Relaxed structures: Ga2SbBi

Films of Ga2SbBi with (11-20) faces were cut to different thicknesses. Each has the bulk's composition, and bare surfaces. Indices refer to the conventional cell of the ordered crystal (R3m). On the cubic axes of the simpler crystal in which Sb and Bi aren't told apart, (11-20) is of the type {110}. The in-plane lattice was held at the bulk's, and all atoms relaxed.

Ga2SbBi (R3m), relaxed in PBE:
{"group": "R3m", "cell": {"a": 4.475, "c": 21.955}, "sites": [["Bi", "3a", 0, 0, 0.0002], ["Ga", "3a", 0, 0, 0.1271], ["Ga", "3a", 0, 0, 0.6227], ["Sb", "3a", 0, 0, 0.4999]]}

The (11-20) surface of Ga2SbBi (R3m), 4.5 Å film, relaxed in PBE:
8
Lattice="7.7611 0 0 -2.5804 7.309 0 0 0 15.2376" pbc="T T F"
Bi -1.1 3.517 6.118
Sb 1.504 7.169 6.281
Ga 6.257 1.048 7.316
Ga 1.116 4.71 7.291
Ga 2.406 1.056 7.947
Ga 4.967 4.703 7.921
Sb 2.794 3.515 8.957
Bi -2.391 7.172 9.119

The (11-20) surface of Ga2SbBi (R3m), 6.7 Å film, relaxed in PBE:
12
Lattice="7.7611 0 0 -2.5804 7.309 0 0 0 17.4751" pbc="T T F"
Bi 6.426 3.7 6.19
Sb 3.851 0.011 6.299
Ga 6.243 1.044 6.942
Ga 1.115 4.724 6.984
Ga 2.903 0.764 8.738
Sb 2.786 3.519 8.738
Ga 5.42 4.321 8.738
Bi -2.367 7.157 8.738
Ga 6.243 1.044 10.533
Ga 1.115 4.724 10.491
Sb 3.851 0.011 11.176
Bi 6.426 3.7 11.285

The (11-20) surface of Ga2SbBi (R3m), 9.0 Å film, relaxed in PBE:
16
Lattice="7.7611 0 0 -2.5804 7.309 0 0 0 19.7127" pbc="T T F"
Bi 6.45 3.683 6.101
Sb 3.855 0.007 6.307
Ga 6.195 1.096 7.042
Ga 1.056 4.747 7.073
Ga 5.287 4.435 8.528
Ga 2.774 0.837 8.648
Sb 2.726 3.562 8.803
Bi -2.449 7.214 8.852
Bi -1.159 3.56 10.861
Sb 1.436 7.216 10.91
Ga 1.484 4.491 11.065
Ga 6.577 0.781 11.184
Ga 2.346 1.093 12.64
Ga 4.905 4.75 12.671
Sb 2.564 3.662 13.406
Bi 7.74 0.028 13.611

The (11-20) surface of Ga2SbBi (R3m), 11.2 Å film, relaxed in PBE:
20
Lattice="7.7611 0 0 -2.5804 7.309 0 0 0 21.9503" pbc="T T F"
Bi 6.4 3.729 6.153
Sb 3.806 0.031 6.334
Ga 6.166 1.111 6.981
Ga 1.035 4.764 7.07
Ga 5.282 4.44 8.615
Ga 2.766 0.84 8.701
Bi -2.454 7.222 8.737
Sb 2.717 3.564 8.775
Ga 6.519 0.829 10.975
Bi -1.214 3.607 10.975
Ga 1.435 4.522 10.975
Sb 1.384 7.249 10.975
Ga 2.766 0.84 13.249
Sb 2.717 3.564 13.175
Bi -2.454 7.222 13.213
Ga 5.282 4.44 13.335
Ga 1.035 4.764 14.88
Ga 6.166 1.111 14.969
Sb 3.806 0.031 15.616
Bi 6.4 3.729 15.798
